BaSr7Sn16 (Pm)

This crystal was derived from BaSi2 (Pnma) by replacing Si by Sn, then replacing 87.5% of the Ba by Sr in an ordered pattern.

How was it computed?
The geometry is from PBEsol (420 eV cutoff) under symmetry constraints. Values from the machine-learned potential PET-OMAD-S and r2SCAN follow a separate relaxation.

Computing times, on virtual CPUs of a shared AMD EPYC server
Method | k-points | One run
PBEsol | 3×4×3 | 2.6 min on 2 CPUs
r2SCAN | 3×4×3 | 87 s on 4 CPUs
HSE06 | 3×4×3 | 3 min on 12 CPUs
HSE03 | 3×4×3 | 2.7 min on 12 CPUs
PET-OMAD-S | n/a | under 1 s on 1 CPU
One run is the wall time to compute the 24-atom cell from scratch, at fixed geometry with those k-points, plus any analysis of its bands, orbitals and charges, which differs between methods.

Where are the atoms?
Monoclinic, Pm (No. 6), with a = 9.167 Å, b = 7.015 Å, c = 11.567 Å, β = 90.6°
Sn 1a (0.667, 0, 0.9390), 1b (0.323, 1/2, 0.0585), 1b (0.818, 1/2, 0.4366), 1a (0.178, 0, 0.5582), 1a (0.973, 0, 0.1380), 1b (0.045, 1/2, 0.8748), 1b (0.535, 1/2, 0.6194), 1a (0.454, 0, 0.3804), 2c (0.686, 0.214, 0.1570), 2c (0.327, 0.285, 0.8415), 2c (0.815, 0.287, 0.6563), 2c (0.175, 0.217, 0.3415)
Sr 1a (0.517, 0, 0.6733), 1b (0.482, 1/2, 0.3219), 1b (0.985, 1/2, 0.1703), 1a (0.836, 0, 0.4156), 1b (0.153, 1/2, 0.5870), 1b (0.662, 1/2, 0.9108), 1a (0.348, 0, 0.0910)
Ba 1a (0.014, 0, 0.8325)

What is known of its stability?
At 0 K, PBEsol finds no imaginary vibration at the zone centre. Its PBEsol energy of mixing from BaSn2 and SrSn2 in the Pnma structure is +6 meV/atom.

What does the calculation predict?
Method | Band gap (eV) | Formation energy (eV/atom) | Volume per atom (Å³) | Bulk modulus (GPa)
PBEsol | 0.00 | −0.547 | 30.99 | n/a
PET-OMAD-S | n/a | −0.536 | 31.12 | 26
r2SCAN | 0.13 | −0.555 | 33.99 | 25

It has no band gap in PBEsol.